Crystal record: Li2SnMg2Te4 (C2/m)

Li2SnMg2Te4 was modelled from Cs2SnZn2Te4 (C2/m) by replacing Cs by Tl, then replacing Zn by Mg, then replacing Tl by Li.

We optimised the atoms and lattice with plane-wave r2SCAN in our DFT code, keeping the symmetry. For comparison we relaxed it with PBEsol (our DFT code).

Computing times, on virtual CPUs of a shared AMD EPYC server
Method | k-points | One run
r2SCAN (our DFT code) | 5×5×3 | 65 s on 1 CPU
PBEsol (our DFT code) | 5×5×3 | 38 s on 1 CPU
Hartree-Fock (VASP) | 3×3×2 | not given
One run is the wall time to compute the 9-atom cell from scratch, at fixed geometry with those k-points, plus any analysis of its bands, orbitals and charges, which differs between methods.

The cell's proportions changed by 33% as it relaxed. Spin-orbit coupling is left out of the properties listed below, though the crystal holds Te.

The crystal is monoclinic (C2/m). Its primitive cell in JSON:
{"lattice_angstrom": [[0.0, -4.3919, 0.0], [-8.5867, 2.1959, 1.4074], [4.2105, 0.0, -8.2067]], "species": ["Mg", "Mg", "Sn", "Te", "Te", "Te", "Te", "Li", "Li"], "fractional": [[0.6617, 0.3234, 0.9507], [0.3383, 0.6766, 0.0493], [0.0, 0.0, 0.0], [0.7682, 0.5363, 0.8075], [0.2318, 0.4637, 0.1925], [0.4678, 0.9355, 0.7147], [0.5322, 0.0645, 0.2853], [0.8663, 0.7326, 0.4858], [0.1337, 0.2674, 0.5142]]}

Property | r2SCAN | PBEsol
Band gap (eV) | 1.23 | 0.70
Formation energy (eV/atom) | −0.794 | −0.658
Volume per atom (Å³) | 31.50 | 29.37
Harmonic-mean electron mass (m_e) | n/a | 0.665

In r2SCAN the gap is indirect; the valence edge is mainly Te p and Sn s. Hartree-Fock typically makes a semiconductor's gap 5.9 eV too wide. Hartree-Fock in the program VASP disagrees on the band gap, giving 5.87 eV. Local-orbital PBEsol in the program CP2K has no result, as its relaxation didn't settle in 14 steps. mBJ in the program VASP has no result, as it failed a test of convergence.

At 0 K, r2SCAN finds no imaginary vibration at the zone centre, though PBEsol finds it unstable, with imaginary vibration at the zone centre (down to 41i cm⁻¹).